Crystal record: Mn7Al2O6 (C2/m)

Mn7Al2O6 was modelled from Ti7Ga2O6 (C2/m) by replacing Ti by Mn, then replacing Ga by Al.

We optimised the atoms and lattice with plane-wave r2SCAN, keeping the symmetry. For comparison we relaxed it with the hybrid HSE06 and PBEsol.

Computing times, on virtual CPUs of a shared Intel Xeon server
Method | k-points | One run
r2SCAN | 10×5×10 | 2.7 min on 6 CPUs
PBEsol | 10×5×10 | 1.7 min on 4 CPUs
r2SCAN+rVV10 | 10×5×10 | 2.9 min on 4 CPUs
HSE06 | 10×5×10 | 4.1 min on 16 CPUs
PBEsol+DMFT (w2dynamics) | 12×6×12 | not given
One run is the wall time to compute the 15-atom cell from scratch, at fixed geometry with those k-points, plus any analysis of its bands, orbitals and charges, which differs between methods. DMFT's k-points and times are for primitive cells, which can have fewer atoms, and one run covers its bands and all the iterations of its loop.

r2SCAN tends to overstate a metal's moments. The formation energy's elemental references include antiferromagnetic fcc Mn. HSE06 tends to make a metal's bands too wide and its moments too large, so a GGA is often nearer to measurement. The density of states is a broadened average over interpolated bands, and can be 20% or more from the value at the Fermi level itself. Bulk Mn7Al2O6 was computed with parallel spins. At its relaxed geometry under PBEsol, the lower of two antiparallel starts ends about 50 meV per magnetic atom higher, and no other order was tried. That test may not hold for r2SCAN, which finds much larger moments.

Property | Method and value
Formation energy (eV/atom) | r2SCAN gives −1.400, HSE06 gives −1.276, PBEsol gives −1.067
Spin moment per atom (μB) | r2SCAN gives 1.83, HSE06 gives 2.10, PBEsol gives 1.45
Volume per atom (Å³) | r2SCAN gives 12.24, HSE06 gives 13.54, PBEsol gives 10.87
Density of states within 0.4 eV of E_F (states/eV per atom) | r2SCAN gives 0.40, HSE06 gives 0.16, PBEsol gives 0.48

It has no band gap in r2SCAN. It has none in HSE06 either. The machine-learned potential PET-OMat-S disagrees on the volume per atom, giving 14.65 Å³. Dynamical mean-field theory (PBEsol+DMFT in w2dynamics; U = 6.8 eV and J = 0.76 eV on Mn d; a static U of 8 eV on O p) describes the paramagnet at 600 K. Such results depend on U and J, and some true Mott insulators stay metals. The paramagnet is a bad metal, in which d electrons of Mn scatter too strongly to form quasiparticles, so it has no mass enhancement. It has unscreened d moments of up to 4.7 μB. These are doubtful, since the loop parted the Mn sites' d counts by 0.6 electrons, which may be an artefact of its fixed density.

At 0 K, the machine-learned potential PET-OMat-S finds no imaginary vibration in a supercell of 60 atoms.

Monoclinic, C2/m (No. 12), with a = 17.686 Å, b = 2.915 Å, c = 7.430 Å, β = 106.6°
O 4i (0.2450, 0, 0.158), 4i (0.3150, 0, 0.530), 4i (0.5745, 0, 0.091)
Mn 2a (0, 0, 0), 4i (0.2184, 0, 0.650), 4i (0.3371, 0, 0.033), 4i (0.5717, 0, 0.368)
Al 4i (0.0591, 0, 0.671)